Relaxed structures: USb2

In USb2, one Sb atom in 16 (5-fold site) was replaced by Si or P. All runs used one cell of 24 atoms, in which the atoms and the lattice relaxed.

Si substituting for Sb (5-fold site) in USb2 (P4/nmm), 1 in 16, spin-polarized, relaxed in PBEsol:
24
Lattice="-4.2378 4.2378 0 -4.2378 -4.2378 0 4.2378 0 16.8657" pbc="T T T"
Sb -2.129 -2.119 0.041
Sb -4.238 -0.01 0.041
Sb 0 0.01 0.041
Sb -2.109 2.119 0.041
U -4.238 2.119 2.403
U -4.238 -2.119 2.545
Sb -6.357 0 2.986
Sb -2.119 0 2.986
Sb -4.238 2.119 5.44
Si -4.238 -2.119 5.489
U -6.357 0 5.99
U -2.119 0 5.99
Sb -2.13 -2.119 8.376
Sb -4.238 -0.011 8.376
Sb 0 0.011 8.376
Sb -2.108 2.119 8.376
U 0 -2.119 10.782
U 0 2.119 10.79
Sb -2.119 0 11.412
Sb 2.119 0 11.412
Sb 0 -2.119 13.869
Sb 0 2.119 13.883
U -2.119 0 14.506
U 2.119 0 14.506

P substituting for Sb (5-fold site) in USb2 (P4/nmm), 1 in 16, spin-polarized, relaxed in PBEsol:
24
Lattice="-4.2317 4.2317 0 -4.2317 -4.2317 0 4.2317 0 16.8894" pbc="T T T"
Sb -4.232 -4.217 0.045
Sb -6.333 -2.116 0.045
Sb -2.13 -2.116 0.045
Sb -4.232 -0.015 0.045
U -4.232 2.116 2.398
U -4.232 -2.116 2.601
Sb -6.348 0 2.972
Sb -2.116 0 2.972
P -4.232 -2.116 5.414
Sb -4.232 2.116 5.436
U -6.348 0 5.983
U -2.116 0 5.983
Sb -2.121 -2.116 8.401
Sb -4.232 -0.005 8.401
Sb 0 0.005 8.401
Sb -2.111 2.116 8.401
U 0 -2.116 10.794
U 0 2.116 10.81
Sb -2.116 0 11.442
Sb 2.116 0 11.442
Sb 0 -2.116 13.889
Sb 0 2.116 13.907
U -2.116 0 14.534
U 2.116 0 14.534
